Relaxed structures: Sr7Au3

The amount of Ba in Sr7Au3 was varied, by putting it in place of one Sr atom (site 1 of 3) in cells of 40 and 20 atoms. In each cell the atoms and the lattice relaxed.

Sr7Au3 (P63mc), relaxed in r2SCAN+SOC (our DFT code):
{"group": "P6_3mc", "cell": {"a": 11.054, "c": 7.219}, "sites": [["Au", "6c", 0.1882, 0.3763, 0.2114], ["Sr", "2b", "1/3", "2/3", 0.0065], ["Sr", "6c", 0.0838, 0.5419, 0.4739], ["Sr", "6c", 0.1251, 0.2502, 0.8006]]}

Sr7Au3 (P63mc), relaxed in HSEsol (our DFT code):
{"group": "P6_3mc", "cell": {"a": 11.042, "c": 7.157}, "sites": [["Au", "6c", 0.1882, 0.3763, 0.2122], ["Sr", "2b", "1/3", "2/3", 0.0049], ["Sr", "6c", 0.084, 0.542, 0.4761], ["Sr", "6c", 0.1252, 0.2504, 0.7981]]}

Sr7Au3 (P63mc), relaxed in HSE06 (our DFT code):
{"group": "P6_3mc", "cell": {"a": 11.202, "c": 7.272}, "sites": [["Au", "6c", 0.1881, 0.3762, 0.212], ["Sr", "2b", "1/3", "2/3", 0.0034], ["Sr", "6c", 0.0847, 0.5423, 0.4754], ["Sr", "6c", 0.1251, 0.2502, 0.7994]]}

Sr7Au3 (P63mc), relaxed in rev-vdW-DF2 (CP2K):
{"group": "P6_3mc", "cell": {"a": 11.067, "c": 7.149}, "sites": [["Au", "6c", 0.1885, 0.377, 0.2127], ["Sr", "2b", "1/3", "2/3", 0.9997], ["Sr", "6c", 0.0844, 0.5422, 0.4788], ["Sr", "6c", 0.125, 0.2499, 0.7966]]}

Ba substituting for Sr (site 1 of 3) in Sr7Au3 (P63mc), 3.57% Ba, relaxed in r2SCAN (our DFT code):
{"group": "P3m1", "cell": {"a": 11.104, "c": 14.54}, "sites": [["Au", "3d", 0.1862, 0.3724, 0.1086], ["Au", "3d", 0.1883, 0.3766, 0.6042], ["Au", "3d", 0.3767, 0.1884, 0.8546], ["Au", "3d", 0.377, 0.1885, 0.3556], ["Ba", "1b", "1/3", "2/3", 0.0007], ["Sr", "1b", "1/3", "2/3", 0.5013], ["Sr", "1c", "2/3", "1/3", 0.2523], ["Sr", "1c", "2/3", "1/3", 0.7511], ["Sr", "3d", 0.0827, 0.5414, 0.2379], ["Sr", "3d", 0.0834, 0.5417, 0.7355], ["Sr", "3d", 0.1238, 0.2476, 0.9015], ["Sr", "3d", 0.1249, 0.2497, 0.4004], ["Sr", "3d", 0.2492, 0.1246, 0.6505], ["Sr", "3d", 0.2498, 0.1249, 0.1517], ["Sr", "3d", 0.5424, 0.0847, 0.4871], ["Sr", "3d", 0.5436, 0.0873, 0.9865]]}

Ba substituting for Sr (site 1 of 3) in Sr7Au3 (P63mc), 3.57% Ba, relaxed in PBEsol (our DFT code):
{"group": "P3m1", "cell": {"a": 10.95, "c": 14.174}, "sites": [["Au", "3d", 0.1868, 0.3735, 0.109], ["Au", "3d", 0.1884, 0.3768, 0.6052], ["Au", "3d", 0.3771, 0.1885, 0.8555], ["Au", "3d", 0.3772, 0.1886, 0.3565], ["Ba", "1b", "1/3", "2/3", 0.9995], ["Sr", "1b", "1/3", "2/3", 0.501], ["Sr", "1c", "2/3", "1/3", 0.2518], ["Sr", "1c", "2/3", "1/3", 0.7506], ["Sr", "3d", 0.0825, 0.5413, 0.2394], ["Sr", "3d", 0.0827, 0.5413, 0.7377], ["Sr", "3d", 0.124, 0.2479, 0.899], ["Sr", "3d", 0.125, 0.2499, 0.398], ["Sr", "3d", 0.2495, 0.1247, 0.6481], ["Sr", "3d", 0.25, 0.125, 0.1493], ["Sr", "3d", 0.5419, 0.0838, 0.489], ["Sr", "3d", 0.543, 0.0861, 0.9885]]}

Ba substituting for Sr (site 1 of 3) in Sr7Au3 (P63mc), 3.57% Ba, relaxed in r2SCAN+SOC (our DFT code):
{"group": "P3m1", "cell": {"a": 11.07, "c": 14.504}, "sites": [["Au", "3d", 0.1862, 0.3724, 0.1087], ["Au", "3d", 0.1882, 0.3764, 0.6042], ["Au", "3d", 0.3766, 0.1883, 0.8547], ["Au", "3d", 0.3769, 0.1885, 0.3557], ["Ba", "1b", "1/3", "2/3", 0.0019], ["Sr", "1b", "1/3", "2/3", 0.5024], ["Sr", "1c", "2/3", "1/3", 0.2534], ["Sr", "1c", "2/3", "1/3", 0.7522], ["Sr", "3d", 0.0821, 0.5411, 0.2376], ["Sr", "3d", 0.0828, 0.5414, 0.7352], ["Sr", "3d", 0.1241, 0.2481, 0.9013], ["Sr", "3d", 0.1251, 0.2501, 0.4002], ["Sr", "3d", 0.2496, 0.1248, 0.6503], ["Sr", "3d", 0.2504, 0.1252, 0.1516], ["Sr", "3d", 0.5421, 0.0841, 0.4868], ["Sr", "3d", 0.5434, 0.0867, 0.9861]]}

Ba substituting for Sr (site 1 of 3) in Sr7Au3 (P63mc), 3.57% Ba, relaxed in HSEsol (our DFT code):
{"group": "P3m1", "cell": {"a": 11.047, "c": 14.405}, "sites": [["Au", "3d", 0.1865, 0.3729, 0.1083], ["Au", "3d", 0.1882, 0.3764, 0.6048], ["Au", "3d", 0.3768, 0.1884, 0.356], ["Au", "3d", 0.3768, 0.1884, 0.855], ["Ba", "1b", "1/3", "2/3", 0.0005], ["Sr", "1b", "1/3", "2/3", 0.5018], ["Sr", "1c", "2/3", "1/3", 0.2527], ["Sr", "1c", "2/3", "1/3", 0.7513], ["Sr", "3d", 0.0826, 0.5413, 0.2385], ["Sr", "3d", 0.0828, 0.5414, 0.7366], ["Sr", "3d", 0.1241, 0.2482, 0.9001], ["Sr", "3d", 0.1251, 0.2502, 0.3994], ["Sr", "3d", 0.2498, 0.1249, 0.6493], ["Sr", "3d", 0.2503, 0.1252, 0.1505], ["Sr", "3d", 0.5421, 0.0841, 0.4879], ["Sr", "3d", 0.5433, 0.0865, 0.9875]]}

Ba substituting for Sr (site 1 of 3) in Sr7Au3 (P63mc), 3.57% Ba, relaxed in HSE06 (our DFT code):
{"group": "P3m1", "cell": {"a": 11.21, "c": 14.632}, "sites": [["Au", "3d", 0.1862, 0.3725, 0.1086], ["Au", "3d", 0.1882, 0.3764, 0.6047], ["Au", "3d", 0.3766, 0.1883, 0.8548], ["Au", "3d", 0.3767, 0.1884, 0.3559], ["Ba", "1b", "1/3", "2/3", 0.0001], ["Sr", "1b", "1/3", "2/3", 0.501], ["Sr", "1c", "2/3", "1/3", 0.2521], ["Sr", "1c", "2/3", "1/3", 0.7505], ["Sr", "3d", 0.0831, 0.5416, 0.2384], ["Sr", "3d", 0.0834, 0.5417, 0.7363], ["Sr", "3d", 0.1241, 0.2481, 0.9007], ["Sr", "3d", 0.1251, 0.2502, 0.3998], ["Sr", "3d", 0.2498, 0.1249, 0.6497], ["Sr", "3d", 0.2504, 0.1252, 0.1511], ["Sr", "3d", 0.5424, 0.0848, 0.4876], ["Sr", "3d", 0.5438, 0.0876, 0.9871]]}

Ba substituting for Sr (site 1 of 3) in Sr7Au3 (P63mc), 3.57% Ba, relaxed in rev-vdW-DF2 (CP2K):
{"group": "P3m1", "cell": {"a": 11.092, "c": 14.342}, "sites": [["Au", "3d", 0.1861, 0.3722, 0.1102], ["Au", "3d", 0.1885, 0.377, 0.6054], ["Au", "3d", 0.3772, 0.1886, 0.8551], ["Au", "3d", 0.3774, 0.1887, 0.357], ["Ba", "1b", "1/3", "2/3", 0.9966], ["Sr", "1b", "1/3", "2/3", 0.4994], ["Sr", "1c", "2/3", "1/3", 0.2504], ["Sr", "1c", "2/3", "1/3", 0.7486], ["Sr", "3d", 0.0832, 0.5416, 0.7379], ["Sr", "3d", 0.0834, 0.5417, 0.2396], ["Sr", "3d", 0.1239, 0.2478, 0.8995], ["Sr", "3d", 0.1251, 0.2501, 0.3979], ["Sr", "3d", 0.2494, 0.1247, 0.6479], ["Sr", "3d", 0.2504, 0.1252, 0.1497], ["Sr", "3d", 0.5423, 0.0846, 0.4892], ["Sr", "3d", 0.5438, 0.0876, 0.9885]]}

Ba substituting for Sr (site 1 of 3) in Sr7Au3 (P63mc), 7.14% Ba, relaxed in r2SCAN (our DFT code):
{"group": "P3m1", "cell": {"a": 11.14, "c": 7.269}, "sites": [["Au", "3d", 0.0434, 0.5217, 0.7104], ["Au", "3d", 0.2948, 0.1474, 0.2155], ["Ba", "1a", 0, 0, 0.0015], ["Sr", "1b", "1/3", "2/3", 0.5033], ["Sr", "3d", 0.1255, 0.251, 0.4723], ["Sr", "3d", 0.2107, 0.4213, 0.9724], ["Sr", "3d", 0.4189, 0.2094, 0.8015], ["Sr", "3d", 0.5419, 0.0838, 0.3022]]}

Ba substituting for Sr (site 1 of 3) in Sr7Au3 (P63mc), 7.14% Ba, relaxed in PBEsol (our DFT code):
{"group": "P3m1", "cell": {"a": 10.987, "c": 7.075}, "sites": [["Au", "3d", 0.1865, 0.3729, 0.217], ["Au", "3d", 0.3769, 0.1885, 0.7127], ["Ba", "1b", "1/3", "2/3", 0.9997], ["Sr", "1c", "2/3", "1/3", 0.5027], ["Sr", "3d", 0.0821, 0.541, 0.476], ["Sr", "3d", 0.1241, 0.2482, 0.7961], ["Sr", "3d", 0.2499, 0.125, 0.2969], ["Sr", "3d", 0.5433, 0.0867, 0.9765]]}

Ba substituting for Sr (site 1 of 3) in Sr7Au3 (P63mc), 7.14% Ba, relaxed in r2SCAN+SOC (our DFT code):
{"group": "P3m1", "cell": {"a": 11.107, "c": 7.251}, "sites": [["Au", "3d", 0.0433, 0.5217, 0.7107], ["Au", "3d", 0.2948, 0.1474, 0.2156], ["Ba", "1a", 0, 0, 0.0037], ["Sr", "1b", "1/3", "2/3", 0.5054], ["Sr", "3d", 0.1259, 0.2517, 0.4718], ["Sr", "3d", 0.2104, 0.4208, 0.9718], ["Sr", "3d", 0.4183, 0.2092, 0.8011], ["Sr", "3d", 0.5416, 0.0832, 0.3018]]}

Ba substituting for Sr (site 1 of 3) in Sr7Au3 (P63mc), 7.14% Ba, relaxed in HSEsol (our DFT code):
{"group": "P3m1", "cell": {"a": 11.088, "c": 7.189}, "sites": [["Au", "3d", 0.0432, 0.5216, 0.2884], ["Au", "3d", 0.2944, 0.1472, 0.784], ["Ba", "1a", 0, 0, 0.998], ["Sr", "1b", "1/3", "2/3", 0.4959], ["Sr", "3d", 0.1256, 0.2511, 0.5259], ["Sr", "3d", 0.2103, 0.4207, 0.0257], ["Sr", "3d", 0.4182, 0.2091, 0.2013], ["Sr", "3d", 0.5416, 0.0831, 0.7007]]}

Ba substituting for Sr (site 1 of 3) in Sr7Au3 (P63mc), 7.14% Ba, relaxed in HSE06 (our DFT code):
{"group": "P3m1", "cell": {"a": 11.255, "c": 7.304}, "sites": [["Au", "3d", 0.186, 0.3719, 0.2163], ["Au", "3d", 0.3764, 0.1882, 0.7112], ["Ba", "1b", "1/3", "2/3", 0.0009], ["Sr", "1c", "2/3", "1/3", 0.5026], ["Sr", "3d", 0.0827, 0.5413, 0.4736], ["Sr", "3d", 0.1241, 0.2482, 0.7999], ["Sr", "3d", 0.2502, 0.1251, 0.3003], ["Sr", "3d", 0.5442, 0.0884, 0.9735]]}

Ba substituting for Sr (site 1 of 3) in Sr7Au3 (P63mc), 7.14% Ba, relaxed in rev-vdW-DF2 (CP2K):
{"group": "P3m1", "cell": {"a": 11.138, "c": 7.157}, "sites": [["Au", "3d", 0.0437, 0.5218, 0.287], ["Au", "3d", 0.295, 0.1475, 0.781], ["Ba", "1a", 0, 0, 0.0065], ["Sr", "1b", "1/3", "2/3", 0.5004], ["Sr", "3d", 0.1253, 0.2506, 0.5241], ["Sr", "3d", 0.2107, 0.4214, 0.0235], ["Sr", "3d", 0.4184, 0.2092, 0.2032], ["Sr", "3d", 0.5416, 0.0831, 0.7027]]}
